Relaxed structures: Ga3AlTeSe3

Biaxial strain was applied to Ga3AlTeSe3 in the (0001) plane. Positive strain is tensile. Indices refer to the conventional cell of the ordered crystal (P3m1). The atoms and the rest of the lattice relaxed, so that the only stress is the imposed one.

Ga3AlTeSe3 (P3m1), +0.5% biaxial strain in the (0001) plane, relaxed in HSE06+D3 (VASP):
{"group": "P3m1", "cell": {"a": 3.857, "c": 33.227}, "sites": [["Al", "1a", 0, 0, 0.72], ["Al", "1b", "1/3", "2/3", 0.0407], ["Ga", "1a", 0, 0, 0.7951], ["Ga", "1b", "1/3", "2/3", 0.4642], ["Ga", "1b", "1/3", "2/3", 0.5378], ["Ga", "1b", "1/3", "2/3", 0.9656], ["Ga", "1c", "2/3", "1/3", 0.209], ["Ga", "1c", "2/3", "1/3", 0.2829], ["Se", "1a", 0, 0, 0.0731], ["Se", "1a", 0, 0, 0.932], ["Se", "1b", "1/3", "2/3", 0.1758], ["Se", "1b", "1/3", "2/3", 0.3163], ["Se", "1b", "1/3", "2/3", 0.8287], ["Se", "1c", "2/3", "1/3", 0.5712], ["Te", "1b", "1/3", "2/3", 0.6792], ["Te", "1c", "2/3", "1/3", 0.4235]]}

Ga3AlTeSe3 (P3m1), +0.5% biaxial strain in the (0001) plane, relaxed in rev-vdW-DF2 (VASP):
{"group": "P3m1", "cell": {"a": 3.888, "c": 32.55}, "sites": [["Al", "1a", 0, 0, 0.7193], ["Al", "1b", "1/3", "2/3", 0.0414], ["Ga", "1a", 0, 0, 0.7961], ["Ga", "1b", "1/3", "2/3", 0.4636], ["Ga", "1b", "1/3", "2/3", 0.5388], ["Ga", "1b", "1/3", "2/3", 0.9646], ["Ga", "1c", "2/3", "1/3", 0.2079], ["Ga", "1c", "2/3", "1/3", 0.2834], ["Se", "1a", 0, 0, 0.0753], ["Se", "1a", 0, 0, 0.9295], ["Se", "1b", "1/3", "2/3", 0.1731], ["Se", "1b", "1/3", "2/3", 0.3184], ["Se", "1b", "1/3", "2/3", 0.8314], ["Se", "1c", "2/3", "1/3", 0.5738], ["Te", "1b", "1/3", "2/3", 0.677], ["Te", "1c", "2/3", "1/3", 0.4214]]}

Ga3AlTeSe3 (P3m1), +0.5% biaxial strain in the (0001) plane, relaxed in r2SCAN+D3(BJ) (VASP):
{"group": "P3m1", "cell": {"a": 3.854, "c": 32.661}, "sites": [["Al", "1a", 0, 0, 0.7192], ["Al", "1b", "1/3", "2/3", 0.0408], ["Ga", "1a", 0, 0, 0.7951], ["Ga", "1b", "1/3", "2/3", 0.4646], ["Ga", "1b", "1/3", "2/3", 0.5387], ["Ga", "1b", "1/3", "2/3", 0.9648], ["Ga", "1c", "2/3", "1/3", 0.2089], ["Ga", "1c", "2/3", "1/3", 0.2834], ["Se", "1a", 0, 0, 0.0738], ["Se", "1a", 0, 0, 0.9305], ["Se", "1b", "1/3", "2/3", 0.1749], ["Se", "1b", "1/3", "2/3", 0.3175], ["Se", "1b", "1/3", "2/3", 0.8295], ["Se", "1c", "2/3", "1/3", 0.5728], ["Te", "1b", "1/3", "2/3", 0.6776], ["Te", "1c", "2/3", "1/3", 0.4231]]}

Ga3AlTeSe3 (P3m1), +1% biaxial strain in the (0001) plane, relaxed in HSE06+D3 (VASP):
{"group": "P3m1", "cell": {"a": 3.876, "c": 33.181}, "sites": [["Al", "1a", 0, 0, 0.7201], ["Al", "1b", "1/3", "2/3", 0.0406], ["Ga", "1a", 0, 0, 0.7953], ["Ga", "1b", "1/3", "2/3", 0.4643], ["Ga", "1b", "1/3", "2/3", 0.5379], ["Ga", "1b", "1/3", "2/3", 0.9654], ["Ga", "1c", "2/3", "1/3", 0.2088], ["Ga", "1c", "2/3", "1/3", 0.2828], ["Se", "1a", 0, 0, 0.0728], ["Se", "1a", 0, 0, 0.9321], ["Se", "1b", "1/3", "2/3", 0.1758], ["Se", "1b", "1/3", "2/3", 0.316], ["Se", "1b", "1/3", "2/3", 0.8287], ["Se", "1c", "2/3", "1/3", 0.5712], ["Te", "1b", "1/3", "2/3", 0.6795], ["Te", "1c", "2/3", "1/3", 0.4238]]}

Ga3AlTeSe3 (P3m1), +1% biaxial strain in the (0001) plane, relaxed in rev-vdW-DF2 (VASP):
{"group": "P3m1", "cell": {"a": 3.908, "c": 32.447}, "sites": [["Al", "1a", 0, 0, 0.7193], ["Al", "1b", "1/3", "2/3", 0.0419], ["Ga", "1a", 0, 0, 0.7963], ["Ga", "1b", "1/3", "2/3", 0.4632], ["Ga", "1b", "1/3", "2/3", 0.5387], ["Ga", "1b", "1/3", "2/3", 0.9649], ["Ga", "1c", "2/3", "1/3", 0.2075], ["Ga", "1c", "2/3", "1/3", 0.2833], ["Se", "1a", 0, 0, 0.0756], ["Se", "1a", 0, 0, 0.9299], ["Se", "1b", "1/3", "2/3", 0.1729], ["Se", "1b", "1/3", "2/3", 0.3181], ["Se", "1b", "1/3", "2/3", 0.8315], ["Se", "1c", "2/3", "1/3", 0.5736], ["Te", "1b", "1/3", "2/3", 0.6771], ["Te", "1c", "2/3", "1/3", 0.4211]]}

Ga3AlTeSe3 (P3m1), +1% biaxial strain in the (0001) plane, relaxed in r2SCAN+D3(BJ) (VASP):
{"group": "P3m1", "cell": {"a": 3.874, "c": 32.517}, "sites": [["Al", "1a", 0, 0, 0.7201], ["Al", "1b", "1/3", "2/3", 0.0413], ["Ga", "1a", 0, 0, 0.7964], ["Ga", "1b", "1/3", "2/3", 0.4635], ["Ga", "1b", "1/3", "2/3", 0.538], ["Ga", "1b", "1/3", "2/3", 0.9649], ["Ga", "1c", "2/3", "1/3", 0.2082], ["Ga", "1c", "2/3", "1/3", 0.2831], ["Se", "1a", 0, 0, 0.0741], ["Se", "1a", 0, 0, 0.9308], ["Se", "1b", "1/3", "2/3", 0.1744], ["Se", "1b", "1/3", "2/3", 0.317], ["Se", "1b", "1/3", "2/3", 0.8306], ["Se", "1c", "2/3", "1/3", 0.572], ["Te", "1b", "1/3", "2/3", 0.6785], ["Te", "1c", "2/3", "1/3", 0.4222]]}

Ga3AlTeSe3 (P3m1), +1.5% biaxial strain in the (0001) plane, relaxed in HSE06+D3 (VASP):
{"group": "P3m1", "cell": {"a": 3.895, "c": 33.087}, "sites": [["Al", "1a", 0, 0, 0.7197], ["Al", "1b", "1/3", "2/3", 0.0406], ["Ga", "1a", 0, 0, 0.7951], ["Ga", "1b", "1/3", "2/3", 0.4643], ["Ga", "1b", "1/3", "2/3", 0.5383], ["Ga", "1b", "1/3", "2/3", 0.9652], ["Ga", "1c", "2/3", "1/3", 0.2089], ["Ga", "1c", "2/3", "1/3", 0.2831], ["Se", "1a", 0, 0, 0.0726], ["Se", "1a", 0, 0, 0.932], ["Se", "1b", "1/3", "2/3", 0.176], ["Se", "1b", "1/3", "2/3", 0.3161], ["Se", "1b", "1/3", "2/3", 0.8284], ["Se", "1c", "2/3", "1/3", 0.5713], ["Te", "1b", "1/3", "2/3", 0.6793], ["Te", "1c", "2/3", "1/3", 0.424]]}

Ga3AlTeSe3 (P3m1), +1.5% biaxial strain in the (0001) plane, relaxed in rev-vdW-DF2 (VASP):
{"group": "P3m1", "cell": {"a": 3.927, "c": 32.32}, "sites": [["Al", "1a", 0, 0, 0.7192], ["Al", "1b", "1/3", "2/3", 0.0422], ["Ga", "1a", 0, 0, 0.7965], ["Ga", "1b", "1/3", "2/3", 0.4631], ["Ga", "1b", "1/3", "2/3", 0.5388], ["Ga", "1b", "1/3", "2/3", 0.9648], ["Ga", "1c", "2/3", "1/3", 0.2072], ["Ga", "1c", "2/3", "1/3", 0.2833], ["Se", "1a", 0, 0, 0.0756], ["Se", "1a", 0, 0, 0.9299], ["Se", "1b", "1/3", "2/3", 0.1728], ["Se", "1b", "1/3", "2/3", 0.318], ["Se", "1b", "1/3", "2/3", 0.8316], ["Se", "1c", "2/3", "1/3", 0.5736], ["Te", "1b", "1/3", "2/3", 0.6771], ["Te", "1c", "2/3", "1/3", 0.4211]]}

Ga3AlTeSe3 (P3m1), +1.5% biaxial strain in the (0001) plane, relaxed in r2SCAN+D3(BJ) (VASP):
{"group": "P3m1", "cell": {"a": 3.893, "c": 32.437}, "sites": [["Al", "1a", 0, 0, 0.7193], ["Al", "1b", "1/3", "2/3", 0.0411], ["Ga", "1a", 0, 0, 0.7957], ["Ga", "1b", "1/3", "2/3", 0.4641], ["Ga", "1b", "1/3", "2/3", 0.5388], ["Ga", "1b", "1/3", "2/3", 0.9645], ["Ga", "1c", "2/3", "1/3", 0.2084], ["Ga", "1c", "2/3", "1/3", 0.2835], ["Se", "1a", 0, 0, 0.0738], ["Se", "1a", 0, 0, 0.9305], ["Se", "1b", "1/3", "2/3", 0.1747], ["Se", "1b", "1/3", "2/3", 0.3172], ["Se", "1b", "1/3", "2/3", 0.8298], ["Se", "1c", "2/3", "1/3", 0.5726], ["Te", "1b", "1/3", "2/3", 0.6779], ["Te", "1c", "2/3", "1/3", 0.4229]]}

Ga3AlTeSe3 (P3m1), +1.5% biaxial strain in the (0001) plane, other dimensions held, relaxed in HSE06+D3 (VASP):
{"group": "P3m1", "cell": {"a": 3.895, "c": 33.367}, "sites": [["Al", "1a", 0, 0, 0.7201], ["Al", "1b", "1/3", "2/3", 0.0405], ["Ga", "1a", 0, 0, 0.795], ["Ga", "1b", "1/3", "2/3", 0.464], ["Ga", "1b", "1/3", "2/3", 0.5373], ["Ga", "1b", "1/3", "2/3", 0.9656], ["Ga", "1c", "2/3", "1/3", 0.2095], ["Ga", "1c", "2/3", "1/3", 0.2831], ["Se", "1a", 0, 0, 0.0723], ["Se", "1a", 0, 0, 0.9327], ["Se", "1b", "1/3", "2/3", 0.1768], ["Se", "1b", "1/3", "2/3", 0.3159], ["Se", "1b", "1/3", "2/3", 0.828], ["Se", "1c", "2/3", "1/3", 0.5701], ["Te", "1b", "1/3", "2/3", 0.68], ["Te", "1c", "2/3", "1/3", 0.424]]}

Ga3AlTeSe3 (P3m1), +1.5% biaxial strain in the (0001) plane, other dimensions held, relaxed in rev-vdW-DF2 (VASP):
{"group": "P3m1", "cell": {"a": 3.927, "c": 32.652}, "sites": [["Al", "1a", 0, 0, 0.7194], ["Al", "1b", "1/3", "2/3", 0.0415], ["Ga", "1a", 0, 0, 0.7961], ["Ga", "1b", "1/3", "2/3", 0.4636], ["Ga", "1b", "1/3", "2/3", 0.5387], ["Ga", "1b", "1/3", "2/3", 0.9648], ["Ga", "1c", "2/3", "1/3", 0.2078], ["Ga", "1c", "2/3", "1/3", 0.2832], ["Se", "1a", 0, 0, 0.0747], ["Se", "1a", 0, 0, 0.9302], ["Se", "1b", "1/3", "2/3", 0.1736], ["Se", "1b", "1/3", "2/3", 0.3176], ["Se", "1b", "1/3", "2/3", 0.8308], ["Se", "1c", "2/3", "1/3", 0.5732], ["Te", "1b", "1/3", "2/3", 0.6777], ["Te", "1c", "2/3", "1/3", 0.422]]}

Ga3AlTeSe3 (P3m1), +1.5% biaxial strain in the (0001) plane, other dimensions held, relaxed in r2SCAN+D3(BJ) (VASP):
{"group": "P3m1", "cell": {"a": 3.893, "c": 32.73}, "sites": [["Al", "1a", 0, 0, 0.7195], ["Al", "1b", "1/3", "2/3", 0.0408], ["Ga", "1a", 0, 0, 0.7954], ["Ga", "1b", "1/3", "2/3", 0.4644], ["Ga", "1b", "1/3", "2/3", 0.5386], ["Ga", "1b", "1/3", "2/3", 0.9648], ["Ga", "1c", "2/3", "1/3", 0.2087], ["Ga", "1c", "2/3", "1/3", 0.2832], ["Se", "1a", 0, 0, 0.0732], ["Se", "1a", 0, 0, 0.9311], ["Se", "1b", "1/3", "2/3", 0.1753], ["Se", "1b", "1/3", "2/3", 0.3167], ["Se", "1b", "1/3", "2/3", 0.8293], ["Se", "1c", "2/3", "1/3", 0.5721], ["Te", "1b", "1/3", "2/3", 0.6785], ["Te", "1c", "2/3", "1/3", 0.4235]]}
